Tetragonal KAgAlGaS4 from first principles

KAgAlGaS4 was modelled from LiAgGa2S4 (I-42m) by replacing Li by K, then replacing 50% of the Ga by Al in an ordered pattern.

We optimised the atoms and lattice with plane-wave r2SCAN in our DFT code, keeping the symmetry. We then ran G0W0@PBEsol (VASP) on the result. For comparison we relaxed it with PBEsol (our DFT code).

Computing times, on virtual CPUs of a shared Intel Xeon server
Method | k-points | One run
r2SCAN (our DFT code) | 5×5×5 | 2.8 min on 1 CPU
r2SCAN (GPAW) | 5×5×5 | not given
PBEsol (our DFT code) | 5×5×5 | 80 s on 1 CPU
LAK (VASP) | 5×5×5 | not given
DD-RSH-CAM (VASP) | 3×3×3 | not given
HSE06 (our DFT code) | 3×3×3 | 3.3 min on 1 CPU
G0W0@PBEsol (VASP) | 3×3×3 | not given
evGW0@r2SCAN (VASP) | 2×2×2 | not given
One run is the wall time to compute the 8-atom cell from scratch, at fixed geometry with those k-points, plus any analysis of its bands, orbitals and charges, which differs between methods. One run of DD-RSH-CAM (VASP) leaves out the run for its permittivity. Semilocal runs correct the energies, forces and stresses of HSE06 (our DFT code) for a coarse k-mesh, and a single run's time leaves them out.

The G0W0@PBEsol gap is rough, as its basis and k-mesh aren't fully converged. The formation energy's elemental references include the S8 molecule.

The crystal is tetragonal (I-4). Its primitive cell in POSCAR format:
KAgAlGaS4
1.0
0 -5.2994 0
-5.2994 0 0
2.6497 -2.6497 -6.7363
K S Al Ga Ag
1 4 1 1 1
Direct
0 0 0
0.4218 0.5735 0.6948
0.1213 0.4218 0.3052
0.8834 0.1213 0.6948
0.5735 0.8834 0.3052
0.25 0.25 0.5
0.75 0.75 0.5
0.5 0.5 0

At 0 K, r2SCAN finds no imaginary vibration at the zone centre, though PBEsol finds almost no stiffness against one strain.

Property | r2SCAN | G0W0@PBEsol | PBEsol
Band gap (eV) | 1.73 | 2.54 | 1.26
Formation energy (eV/atom) | −0.946 | n/a | −0.783
Volume per atom (Å³) | 23.65 | n/a | 23.12
Mean static permittivity | 8.0 | n/a | 8.3
Harmonic-mean electron mass (m_e) | 0.269 | n/a | 0.238
Harmonic-mean hole mass (m_e) | 1.96 | n/a | 2.05

In r2SCAN the gap is indirect; the valence edge is mainly S p. The self-consistent evGW0@r2SCAN in the program VASP gives a band gap of 3.00 eV. AK13 in the program VASP disagrees on the harmonic-mean hole mass, giving 3.20 m_e.